Crystal record: C2H14F4O5SeZr (P-1)

C2H14F4O5SeZr was modelled from C2H14F4O5SZr (P-1) by replacing S by Se.

Method
rVV10: plane-wave DFT (our DFT code), gave the structure
HSE06+D3(BJ): hybrid DFT (our DFT code), relaxed for itself

Computing times, on virtual CPUs of a shared AMD EPYC server
Method | k-points | One run
rVV10 (our DFT code) | 3×3×3 | 51 s on 2 CPUs
r2SCAN+D3(BJ) (VASP) | 3×3×3 | not given
SCAN+rVV10 (VASP) | 3×3×3 | not given
DD-RSH-CAM (our DFT code) | 2×2×2 | 2.7 min on 2 CPUs
HSE06+D3(BJ) (our DFT code) | 2×2×2 | 87 s on 2 CPUs
HSE06+D3(BJ) (VASP) | 2×2×2 | not given
One run is the wall time to compute the 54-atom cell from scratch, at fixed geometry with those k-points, plus any analysis of its bands, orbitals and charges, which differs between methods. One run of DD-RSH-CAM (our DFT code) leaves out the run for its permittivity. Semilocal runs correct the energies, forces and stresses of HSE06+D3(BJ) (our DFT code) and HSE06+D3(BJ) (VASP) for a coarse k-mesh, and a single run's time leaves them out.

The formation energy's elemental references include diamond-cubic C. HSE06+D3(BJ) (our DFT code): In tests on layered crystals, this functional made a layer's own lattice about 1% too small, and put the layers about 3% too close. The HSE06+D3(BJ) k-mesh is coarse, which can put its gap about 0.05 eV off.

Properties
Property | rVV10 | HSE06+D3(BJ)
Band gap (eV) | 4.59 | 6.43
Formation energy (eV/atom) | −1.293 | −1.302
Volume per atom (Å³) | 9.61 | 9.57
Bulk modulus (GPa) | 23 | n/a

In rVV10 the gap is nearly direct; the valence edge is mainly O p and Se p. The hybrid DD-RSH-CAM in our DFT code disagrees on the band gap, giving 8.85 eV.

Stability
At 0 K, rVV10 finds no imaginary vibration at the zone centre.

Structure
The crystal is triclinic (P-1). Its primitive cell in POSCAR format:
C2H14F4O5SeZr
1.0
7.2558 -0.0099 0.0738
-2.6264 7.9292 0.116
-1.3507 -2.0859 8.9766
H C O F Se Zr
28 4 10 8 2 2
Direct
0.698 0.7804 0.3267
0.302 0.2196 0.6733
0.7219 0.6818 0.1453
0.2781 0.3182 0.8547
0.8569 0.9081 0.2227
0.1431 0.0919 0.7773
0.1499 0.6704 0.1163
0.8501 0.3296 0.8837
0.3103 0.5441 0.0985
0.6897 0.4559 0.9015
0.3179 0.6673 0.2777
0.6821 0.3327 0.7223
0.7189 0.2767 0.4604
0.2811 0.7233 0.5396
0.6278 0.425 0.5035
0.3722 0.575 0.4965
0.9941 0.3076 0.1922
0.0059 0.6924 0.8078
0.968 0.1385 0.0672
0.032 0.8615 0.9328
0.9475 0.7058 0.5267
0.0525 0.2942 0.4733
0.0805 0.8391 0.4455
0.9195 0.1609 0.5545
0.742 0.4126 0.2076
0.258 0.5874 0.7924
0.9421 0.5474 0.3077
0.0579 0.4526 0.6923
0.722 0.7993 0.2161
0.278 0.2007 0.7839
0.2927 0.6603 0.1582
0.7073 0.3397 0.8418
0.5143 0.0238 0.2703
0.4857 0.9762 0.7297
0.5925 0.3026 0.4521
0.4075 0.6974 0.5479
0.0527 0.2162 0.1604
0.9473 0.7838 0.8396
0.0518 0.7219 0.467
0.9482 0.2781 0.533
0.8872 0.4528 0.2184
0.1128 0.5472 0.7816
0.4806 0.3398 0.1507
0.5194 0.6602 0.8493
0.2786 0.3779 0.4083
0.7214 0.6221 0.5917
0.196 0.9867 0.0777
0.804 0.0133 0.9223
0.1602 0.0284 0.3924
0.8398 0.9716 0.6076
0.5008 0.8585 0.1235
0.4992 0.1415 0.8765
0.3251 0.1752 0.2706
0.6749 0.8248 0.7294